Relaxed structures: InAlSb2

In InAlSb2, one In atom in 9 was replaced by Si or Pb. All runs used one cell of 36 atoms, in which the atoms and the lattice relaxed.

InAlSb2 (Cm), relaxed in r2SCAN (VASP):
{"group": "Cm", "cell": {"a": 6.413, "b": 5.64, "c": 6.416, "beta": 118.13}, "sites": [["Al", "2a", 0.497, 0, 0.6024], ["In", "2a", 0.0086, 0.5, 0.1483], ["Sb", "2a", 0.03, 0, 0.5278], ["Sb", "2a", 0.4644, 0.5, 0.9714]]}

InAlSb2 (Cm), relaxed in PBEsol (VASP):
{"group": "Cm", "cell": {"a": 6.391, "b": 5.593, "c": 6.307, "beta": 118.2}, "sites": [["Al", "2a", 0.497, 0, 0.6116], ["In", "2a", 0.0074, 0.5, 0.1458], ["Sb", "2a", 0.0246, 0, 0.5193], ["Sb", "2a", 0.4709, 0.5, 0.9733]]}

Si substituting for In in InAlSb2 (Cm), 1 in 9, relaxed in r2SCAN (VASP):
36
Lattice="0.0412 8.4034 -5.6257 -0.0412 8.4034 5.6257 9.5922 0 5.5441" pbc="T T T"
Sb 1.544 8.403 -2.873
Al 1.924 5.562 -2.379
Al 1.924 11.245 -2.379
Sb 3.455 8.403 -0.377
Sb 0.155 5.673 -0.22
Sb 0.155 11.134 -0.22
In 6.603 8.403 0.579
In 0.36 2.874 0.738
In 0.36 13.933 0.738
In 3.616 5.674 0.815
In 3.616 11.133 0.815
In 0.602 8.403 1.019
Sb 4.667 2.842 2.938
Sb 7.928 5.571 2.886
Sb 4.789 8.403 2.942
Sb 7.928 11.235 2.886
Sb 4.667 13.965 2.938
Sb 1.53 5.762 3.022
Sb 1.53 11.045 3.022
Al 8.315 8.403 3.178
Al 8.398 2.769 3.379
Al 5.161 5.59 3.431
Al 5.161 11.216 3.431
Al 8.398 14.038 3.379
Al 2.2 8.403 4.014
Sb 6.503 2.873 5.436
Sb 6.487 8.403 5.352
Sb 6.503 13.934 5.436
Sb 3.344 5.637 5.625
Sb 3.344 11.169 5.625
Si 3.417 8.403 6.356
In 6.86 5.649 6.454
In 6.86 11.158 6.454
Al 4.942 8.403 8.465
Sb 7.784 8.403 8.511
Sb 9.497 8.403 11.136

Si substituting for In in InAlSb2 (Cm), 1 in 9, relaxed in PBEsol (VASP):
36
Lattice="0.0755 8.3294 -5.5257 -0.0755 8.3294 5.5257 9.5235 0 5.3865" pbc="T T T"
Sb 1.589 8.329 -2.864
Al 5.032 8.329 -2.693
Al 1.98 5.534 -2.249
Al 1.98 11.125 -2.249
Sb 3.379 8.329 -0.371
Sb 0.112 5.637 -0.172
Sb 0.112 11.022 -0.172
In 6.72 8.329 0.596
In 0.378 2.829 0.731
In 3.576 5.588 0.733
In 3.576 11.071 0.733
In 0.378 13.829 0.731
In 0.604 8.329 1.022
Sb 7.873 5.557 2.732
Sb 4.685 8.329 2.709
Sb 7.873 11.102 2.732
Sb 4.66 2.829 2.828
Sb 4.66 13.83 2.828
Sb 1.501 5.643 2.905
Sb 1.501 11.015 2.905
Al 8.355 2.773 3.308
Al 8.355 13.886 3.308
Al 5.14 5.579 3.354
Al 8.393 8.329 3.353
Al 5.14 11.08 3.354
Al 2.142 8.329 3.824
Sb 6.271 8.329 5.248
Sb 6.405 2.829 5.311
Sb 6.405 13.83 5.311
Sb 3.258 5.619 5.468
Sb 3.258 11.039 5.468
Si 3.444 8.329 6.171
In 6.777 5.593 6.273
In 6.777 11.066 6.273
Sb 7.703 8.329 8.265
Sb 9.414 8.329 10.809

Pb substituting for In in InAlSb2 (Cm), 1 in 9, relaxed in r2SCAN (VASP):
36
Lattice="0.1413 8.5952 -5.6666 -0.1413 8.5952 5.6666 9.4143 0 5.4041" pbc="T T T"
Sb 1.51 8.595 -2.596
Al 1.967 5.74 -2.336
Al 1.967 11.45 -2.336
Al 5.263 8.595 -2.173
Sb 0.191 5.708 -0.166
Sb 3.319 8.595 -0.164
Sb 0.191 11.482 -0.166
In 6.723 8.595 0.606
In 3.564 5.731 0.739
In 3.564 11.46 0.739
In 0.386 2.853 0.821
In 0.306 8.595 0.759
In 0.386 14.337 0.821
Sb 7.776 5.704 2.83
Sb 7.776 11.487 2.83
Sb 4.596 2.81 2.925
Sb 4.583 8.595 2.93
Sb 4.596 14.38 2.925
Sb 1.397 5.731 2.983
Al 8.154 8.595 3.049
Sb 1.397 11.459 2.983
Al 8.188 2.87 3.134
Al 8.188 14.32 3.134
Al 5.012 5.73 3.204
Al 5.012 11.46 3.204
Al 1.807 8.595 3.274
Sb 6.433 2.868 5.32
Sb 6.498 8.595 5.295
Sb 6.433 14.322 5.32
Sb 3.243 5.646 5.356
Sb 3.243 11.545 5.356
Sb 0.088 8.595 5.489
In 6.58 5.743 6.289
In 6.58 11.448 6.289
Pb 3.455 8.595 6.451
Sb 7.689 8.595 8.498

Pb substituting for In in InAlSb2 (Cm), 1 in 9, relaxed in PBEsol (VASP):
36
Lattice="0.1211 8.5409 -5.5509 -0.1211 8.5409 5.5509 9.3913 0 5.3268" pbc="T T T"
Sb 1.505 8.541 -2.568
Al 1.968 5.697 -2.258
Al 1.968 11.385 -2.258
Al 5.219 8.541 -2.168
Sb 0.163 5.674 -0.114
Sb 3.291 8.541 -0.14
Sb 0.163 11.408 -0.114
In 6.679 8.541 0.593
In 3.554 5.711 0.717
In 0.314 8.541 0.712
In 3.554 11.371 0.717
In 0.376 2.836 0.772
In 0.376 14.246 0.772
Sb 4.603 2.815 2.844
Sb 7.777 5.671 2.768
Sb 7.777 11.411 2.768
Sb 4.603 14.267 2.844
Sb 1.42 5.692 2.9
Sb 4.604 8.541 2.864
Sb 1.42 11.39 2.9
Al 8.143 8.541 3.041
Al 8.18 2.845 3.118
Al 8.18 14.237 3.118
Al 5.026 5.69 3.192
Al 1.829 8.541 3.234
Al 5.026 11.392 3.192
Sb 6.396 2.846 5.28
Sb 3.215 5.606 5.314
Sb 6.463 8.541 5.258
Sb 3.215 11.476 5.314
Sb 6.396 14.236 5.28
Sb 0.063 8.541 5.425
In 6.567 5.7 6.152
In 6.567 11.382 6.152
Pb 3.439 8.541 6.284
Sb 7.69 8.541 8.313
